Relaxed structures: Hf2CrMn3

One point defect at a time was put into Hf2CrMn3: Cr vacancy; Mn vacancy. The perfect cell has 24 atoms. Its lattice was held, and the atoms relaxed.

A neutral Cr vacancy in Hf2CrMn3 (R-3m), 24-atom cell, spin-polarized, relaxed in PBEsol:
{"group": "R-3m", "cell": {"a": 9.92, "c": 11.657}, "sites": [["Cr", "9e", 0, 0.5, 0], ["Hf", "6c", 0, 0, 0.3748], ["Hf", "18h", 0.0006, 0.5003, 0.6259], ["Mn", "18g", 0, 0.2508, 0.5], ["Mn", "18h", 0.0791, 0.1583, 0.1662]]}

A neutral Mn vacancy in Hf2CrMn3 (R-3m), 24-atom cell, spin-polarized, relaxed in PBEsol:
{"group": "C2/m", "cell": {"a": 9.654, "b": 9.92, "c": 6.921, "beta": 92.24}, "sites": [["Cr", "4h", 0, 0.2494, 0.5], ["Cr", "4i", 0.2465, 0, 0.9924], ["Hf", "4i", 0.1224, 0, 0.373], ["Hf", "4i", 0.1238, 0.5, 0.3756], ["Hf", "8j", 0.126, 0.2522, 0.1257], ["Mn", "2b", 0, 0.5, 0], ["Mn", "4f", 0.25, 0.25, 0.5], ["Mn", "8j", 0.1265, 0.1226, 0.752], ["Mn", "8j", 0.1269, 0.3758, 0.7518]]}
